Relaxed structures: TiNBr

A uniaxial stress strained TiNBr along [11-20]. Positive strain is tensile. The atoms and the rest of the lattice relaxed, so that the only stress is the imposed one.

TiNBr (R-3m), relaxed in vdW-DF-cx (VASP):
{"group": "R-3m", "cell": {"a": 3.423, "c": 28.457}, "sites": [["Br", "6c", 0, 0, 0.3911], ["N", "6c", 0, 0, 0.1955], ["Ti", "6c", 0, 0, 0.1248]]}

TiNBr (R-3m), relaxed in r2SCAN+rVV10 (our DFT code):
{"group": "R-3m", "cell": {"a": 3.432, "c": 28.454}, "sites": [["Br", "6c", 0, 0, 0.3912], ["N", "6c", 0, 0, 0.1952], ["Ti", "6c", 0, 0, 0.1249]]}

TiNBr (R-3m), relaxed in optB88-vdW (CP2K):
{"group": "R-3m", "cell": {"a": 3.459, "c": 28.582}, "sites": [["Br", "6c", 0, 0, 0.3909], ["N", "6c", 0, 0, 0.1954], ["Ti", "6c", 0, 0, 0.1249]]}

TiNBr (R-3m), -1% uniaxial strain along [11-20], relaxed in r2SCAN+D3(BJ) (our DFT code):
{"group": "C2/m", "cell": {"a": 5.962, "b": 3.394, "c": 9.69, "beta": 101.88}, "sites": [["Br", "4i", 0.1073, 0.5, 0.827], ["N", "4i", 0.1938, 0, 0.5857], ["Ti", "4i", 0.1253, 0, 0.3744]]}

TiNBr (R-3m), -1% uniaxial strain along [11-20], relaxed in rVV10 (our DFT code):
{"group": "C2/m", "cell": {"a": 6.032, "b": 3.434, "c": 9.777, "beta": 101.95}, "sites": [["Br", "4i", 0.1085, 0.5, 0.8301], ["N", "4i", 0.1944, 0, 0.587], ["Ti", "4i", 0.125, 0, 0.374]]}

TiNBr (R-3m), -1% uniaxial strain along [11-20], relaxed in vdW-DF-cx (VASP):
{"group": "C2/m", "cell": {"a": 5.952, "b": 3.388, "c": 9.708, "beta": 101.81}, "sites": [["Br", "4i", 0.1073, 0.5, 0.8269], ["N", "4i", 0.1939, 0, 0.5864], ["Ti", "4i", 0.1252, 0, 0.3742]]}

TiNBr (R-3m), -1% uniaxial strain along [11-20], relaxed in r2SCAN+rVV10 (our DFT code):
{"group": "C2/m", "cell": {"a": 5.968, "b": 3.398, "c": 9.711, "beta": 101.88}, "sites": [["Br", "4i", 0.1073, 0.5, 0.8266], ["N", "4i", 0.1938, 0, 0.5856], ["Ti", "4i", 0.1252, 0, 0.3746]]}

TiNBr (R-3m), -1% uniaxial strain along [11-20], relaxed in HSE06+D3(BJ) (our DFT code):
{"group": "C2/m", "cell": {"a": 5.897, "b": 3.357, "c": 9.489, "beta": 102.0}, "sites": [["Br", "4i", 0.1087, 0.5, 0.8311], ["N", "4i", 0.1941, 0, 0.5865], ["Ti", "4i", 0.1245, 0, 0.3725]]}

TiNBr (R-3m), -1% uniaxial strain along [11-20], relaxed in optB88-vdW (CP2K):
{"group": "C2/m", "cell": {"a": 6.014, "b": 3.424, "c": 9.758, "beta": 101.88}, "sites": [["Br", "4i", 0.1074, 0.5, 0.8275], ["N", "4i", 0.1939, 0, 0.5862], ["Ti", "4i", 0.1253, 0, 0.3745]]}

TiNBr (R-3m), -2% uniaxial strain along [11-20], relaxed in r2SCAN+D3(BJ) (our DFT code):
{"group": "C2/m", "cell": {"a": 5.987, "b": 3.36, "c": 9.712, "beta": 101.98}, "sites": [["Br", "4i", 0.1058, 0.5, 0.8272], ["N", "4i", 0.1925, 0, 0.5857], ["Ti", "4i", 0.1255, 0, 0.3741]]}

TiNBr (R-3m), -2% uniaxial strain along [11-20], relaxed in rVV10 (our DFT code):
{"group": "C2/m", "cell": {"a": 6.057, "b": 3.399, "c": 9.803, "beta": 102.07}, "sites": [["Br", "4i", 0.107, 0.5, 0.8303], ["N", "4i", 0.1931, 0, 0.587], ["Ti", "4i", 0.1252, 0, 0.3737]]}

TiNBr (R-3m), -2% uniaxial strain along [11-20], relaxed in vdW-DF-cx (VASP):
{"group": "C2/m", "cell": {"a": 5.977, "b": 3.354, "c": 9.728, "beta": 101.87}, "sites": [["Br", "4i", 0.1057, 0.5, 0.8271], ["N", "4i", 0.1924, 0, 0.5864], ["Ti", "4i", 0.1256, 0, 0.374]]}

TiNBr (R-3m), -2% uniaxial strain along [11-20], relaxed in r2SCAN+rVV10 (our DFT code):
{"group": "C2/m", "cell": {"a": 5.993, "b": 3.363, "c": 9.734, "beta": 101.98}, "sites": [["Br", "4i", 0.1058, 0.5, 0.8268], ["N", "4i", 0.1925, 0, 0.5856], ["Ti", "4i", 0.1255, 0, 0.3744]]}

TiNBr (R-3m), -2% uniaxial strain along [11-20], relaxed in HSE06+D3(BJ) (our DFT code):
{"group": "C2/m", "cell": {"a": 5.921, "b": 3.323, "c": 9.509, "beta": 102.08}, "sites": [["Br", "4i", 0.1072, 0.5, 0.8313], ["N", "4i", 0.1927, 0, 0.5865], ["Ti", "4i", 0.1248, 0, 0.3723]]}

TiNBr (R-3m), -2% uniaxial strain along [11-20], relaxed in optB88-vdW (CP2K):
{"group": "C2/m", "cell": {"a": 6.039, "b": 3.39, "c": 9.781, "beta": 101.96}, "sites": [["Br", "4i", 0.1057, 0.5, 0.8277], ["N", "4i", 0.1925, 0, 0.5862], ["Ti", "4i", 0.1257, 0, 0.3743]]}

TiNBr (R-3m), -3% uniaxial strain along [11-20], relaxed in r2SCAN+D3(BJ) (our DFT code):
{"group": "C2/m", "cell": {"a": 6.012, "b": 3.325, "c": 9.735, "beta": 102.1}, "sites": [["Br", "4i", 0.1043, 0.5, 0.8274], ["N", "4i", 0.1911, 0, 0.5857], ["Ti", "4i", 0.1257, 0, 0.3739]]}

TiNBr (R-3m), -3% uniaxial strain along [11-20], relaxed in rVV10 (our DFT code):
{"group": "C2/m", "cell": {"a": 6.083, "b": 3.365, "c": 9.829, "beta": 102.21}, "sites": [["Br", "4i", 0.1055, 0.5, 0.8304], ["N", "4i", 0.1918, 0, 0.587], ["Ti", "4i", 0.1254, 0, 0.3735]]}

TiNBr (R-3m), -3% uniaxial strain along [11-20], relaxed in vdW-DF-cx (VASP):
{"group": "C2/m", "cell": {"a": 6.003, "b": 3.32, "c": 9.749, "beta": 101.95}, "sites": [["Br", "4i", 0.1042, 0.5, 0.8273], ["N", "4i", 0.1909, 0, 0.5863], ["Ti", "4i", 0.1258, 0, 0.3738]]}

TiNBr (R-3m), -3% uniaxial strain along [11-20], relaxed in r2SCAN+rVV10 (our DFT code):
{"group": "C2/m", "cell": {"a": 6.018, "b": 3.329, "c": 9.757, "beta": 102.11}, "sites": [["Br", "4i", 0.1043, 0.5, 0.827], ["N", "4i", 0.1912, 0, 0.5856], ["Ti", "4i", 0.1256, 0, 0.3741]]}

TiNBr (R-3m), -3% uniaxial strain along [11-20], relaxed in HSE06+D3(BJ) (our DFT code):
{"group": "C2/m", "cell": {"a": 5.946, "b": 3.289, "c": 9.53, "beta": 102.17}, "sites": [["Br", "4i", 0.1057, 0.5, 0.8315], ["N", "4i", 0.1912, 0, 0.5865], ["Ti", "4i", 0.1251, 0, 0.3721]]}

TiNBr (R-3m), -3% uniaxial strain along [11-20], relaxed in optB88-vdW (CP2K):
{"group": "C2/m", "cell": {"a": 6.064, "b": 3.355, "c": 9.805, "beta": 102.07}, "sites": [["Br", "4i", 0.1042, 0.5, 0.8279], ["N", "4i", 0.1911, 0, 0.5861], ["Ti", "4i", 0.126, 0, 0.3741]]}

TiNBr (R-3m), -3% uniaxial strain along [11-20], other dimensions held, relaxed in r2SCAN+D3(BJ) (our DFT code):
{"group": "C2/m", "cell": {"a": 5.938, "b": 3.325, "c": 9.669, "beta": 101.81}, "sites": [["Br", "4i", 0.1057, 0.5, 0.8302], ["N", "4i", 0.1921, 0, 0.5865], ["Ti", "4i", 0.1253, 0, 0.3724]]}

TiNBr (R-3m), -3% uniaxial strain along [11-20], other dimensions held, relaxed in rVV10 (our DFT code):
{"group": "C2/m", "cell": {"a": 6.008, "b": 3.365, "c": 9.752, "beta": 101.85}, "sites": [["Br", "4i", 0.1063, 0.5, 0.8334], ["N", "4i", 0.1926, 0, 0.5879], ["Ti", "4i", 0.1253, 0, 0.3719]]}

TiNBr (R-3m), -3% uniaxial strain along [11-20], other dimensions held, relaxed in vdW-DF-cx (VASP):
{"group": "C2/m", "cell": {"a": 5.928, "b": 3.32, "c": 9.688, "beta": 101.77}, "sites": [["Br", "4i", 0.1062, 0.5, 0.8302], ["N", "4i", 0.1921, 0, 0.5871], ["Ti", "4i", 0.1251, 0, 0.3721]]}

TiNBr (R-3m), -3% uniaxial strain along [11-20], other dimensions held, relaxed in r2SCAN+rVV10 (our DFT code):
{"group": "C2/m", "cell": {"a": 5.944, "b": 3.329, "c": 9.689, "beta": 101.8}, "sites": [["Br", "4i", 0.1055, 0.5, 0.8298], ["N", "4i", 0.1921, 0, 0.5864], ["Ti", "4i", 0.1254, 0, 0.3726]]}

TiNBr (R-3m), -3% uniaxial strain along [11-20], other dimensions held, relaxed in HSE06+D3(BJ) (our DFT code):
{"group": "C2/m", "cell": {"a": 5.873, "b": 3.289, "c": 9.47, "beta": 101.93}, "sites": [["Br", "4i", 0.1074, 0.5, 0.8341], ["N", "4i", 0.1923, 0, 0.5872], ["Ti", "4i", 0.1247, 0, 0.3706]]}

TiNBr (R-3m), -3% uniaxial strain along [11-20], other dimensions held, relaxed in optB88-vdW (CP2K):
{"group": "C2/m", "cell": {"a": 5.991, "b": 3.355, "c": 9.735, "beta": 101.84}, "sites": [["Br", "4i", 0.1058, 0.5, 0.8307], ["N", "4i", 0.1921, 0, 0.5869], ["Ti", "4i", 0.1254, 0, 0.3725]]}
